Relaxed structures: BaLaTe2

One point defect at a time was put into BaLaTe2: Ba vacancy; La-on-Ba antisite; Ba interstitial. The perfect cell has 28 atoms. Its lattice was held, and the atoms relaxed.

BaLaTe2 (R3m), relaxed in r2SCAN:
{"group": "R3m", "cell": {"a": 4.631, "c": 24.968}, "sites": [["Ba", "3a", 0, 0, 0.0002], ["La", "3a", 0, 0, 0.1728], ["Te", "3a", 0, 0, 0.5802], ["Te", "3a", 0, 0, 0.7613]]}

A neutral Ba vacancy in BaLaTe2 (R3m), 28-atom cell, relaxed in r2SCAN:
{"group": "R3", "cell": {"a": 12.253, "c": 24.968}, "sites": [["Ba", "9b", 0.0521, 0.2455, 0.6667], ["Ba", "9b", 0.1394, 0.7167, 0.0005], ["La", "3a", 0, 0, 0.1668], ["La", "9b", 0.0477, 0.2365, 0.8392], ["La", "9b", 0.1428, 0.7141, 0.1737], ["Te", "3a", 0, 0, 0.5818], ["Te", "3a", 0, 0, 0.7593], ["Te", "9b", 0.0463, 0.2347, 0.2462], ["Te", "9b", 0.0474, 0.2373, 0.4282], ["Te", "9b", 0.1373, 0.7152, 0.7634], ["Te", "9b", 0.1451, 0.7136, 0.5795]]}

A neutral Ba vacancy in BaLaTe2 (R3m), 28-atom cell, relaxed in PBEsol:
{"group": "R3", "cell": {"a": 11.999, "c": 24.681}, "sites": [["Ba", "9b", 0.0518, 0.2455, 0.6668], ["Ba", "9b", 0.1397, 0.7164, 0.0006], ["La", "3a", 0, 0, 0.1672], ["La", "9b", 0.0474, 0.2368, 0.8389], ["La", "9b", 0.1422, 0.7137, 0.1736], ["Te", "3a", 0, 0, 0.5823], ["Te", "3a", 0, 0, 0.7588], ["Te", "9b", 0.0464, 0.2347, 0.2465], ["Te", "9b", 0.0473, 0.2368, 0.4279], ["Te", "9b", 0.1374, 0.715, 0.7628], ["Te", "9b", 0.1462, 0.713, 0.5803]]}

A neutral La-on-Ba antisite in BaLaTe2 (R3m), 28-atom cell, relaxed in r2SCAN:
{"group": "R3", "cell": {"a": 12.253, "c": 24.968}, "sites": [["Ba", "9b", 0.0469, 0.2407, 0.667], ["Ba", "9b", 0.1438, 0.7183, 0.0005], ["La", "3a", 0, 0, 0.1708], ["La", "3a", 0, 0, 0.9965], ["La", "9b", 0.0489, 0.238, 0.8404], ["La", "9b", 0.1339, 0.7086, 0.1734], ["Te", "3a", 0, 0, 0.5794], ["Te", "3a", 0, 0, 0.7615], ["Te", "9b", 0.0454, 0.2366, 0.4292], ["Te", "9b", 0.05, 0.2376, 0.2464], ["Te", "9b", 0.1486, 0.7139, 0.5824], ["Te", "9b", 0.1492, 0.7141, 0.7582]]}

A neutral La-on-Ba antisite in BaLaTe2 (R3m), 28-atom cell, relaxed in PBEsol:
{"group": "R3", "cell": {"a": 11.999, "c": 24.681}, "sites": [["Ba", "9b", 0.0464, 0.2397, 0.667], ["Ba", "9b", 0.1436, 0.7174, 0.0006], ["La", "3a", 0, 0, 0.1714], ["La", "3a", 0, 0, 0.9981], ["La", "9b", 0.0494, 0.239, 0.8398], ["La", "9b", 0.1343, 0.7092, 0.1732], ["Te", "3a", 0, 0, 0.5795], ["Te", "3a", 0, 0, 0.7612], ["Te", "9b", 0.0449, 0.2363, 0.4288], ["Te", "9b", 0.0497, 0.2378, 0.2469], ["Te", "9b", 0.1495, 0.714, 0.5829], ["Te", "9b", 0.1499, 0.714, 0.7576]]}

A neutral Ba interstitial in BaLaTe2 (R3m), 28-atom cell, relaxed in r2SCAN:
{"group": "R3", "cell": {"a": 12.253, "c": 24.968}, "sites": [["Ba", "3a", 0, 0, 0.5712], ["Ba", "3a", 0, 0, 0.9484], ["Ba", "9b", 0.0436, 0.235, 0.2389], ["Ba", "9b", 0.1174, 0.7202, 0.5647], ["La", "3a", 0, 0, 0.7456], ["La", "9b", 0.0604, 0.2453, 0.4117], ["La", "9b", 0.1439, 0.7161, 0.7449], ["Te", "3a", 0, 0, 0.1521], ["Te", "3a", 0, 0, 0.3342], ["Te", "9b", 0.0468, 0.2338, 0.8211], ["Te", "9b", 0.0507, 0.2543, 0.0041], ["Te", "9b", 0.1442, 0.7114, 0.3323], ["Te", "9b", 0.1575, 0.7298, 0.1493]]}

A neutral Ba interstitial in BaLaTe2 (R3m), 28-atom cell, relaxed in PBEsol:
{"group": "R3", "cell": {"a": 11.999, "c": 24.681}, "sites": [["Ba", "3a", 0, 0, 0.2853], ["Ba", "3a", 0, 0, 0.6617], ["Ba", "9b", 0.0438, 0.2349, 0.9534], ["Ba", "9b", 0.1175, 0.7206, 0.2793], ["La", "3a", 0, 0, 0.46], ["La", "9b", 0.0623, 0.2455, 0.126], ["La", "9b", 0.1443, 0.7159, 0.459], ["Te", "3a", 0, 0, 0.0484], ["Te", "3a", 0, 0, 0.8668], ["Te", "9b", 0.0471, 0.2342, 0.5358], ["Te", "9b", 0.0512, 0.2555, 0.718], ["Te", "9b", 0.1446, 0.7108, 0.0463], ["Te", "9b", 0.1583, 0.7314, 0.8639]]}
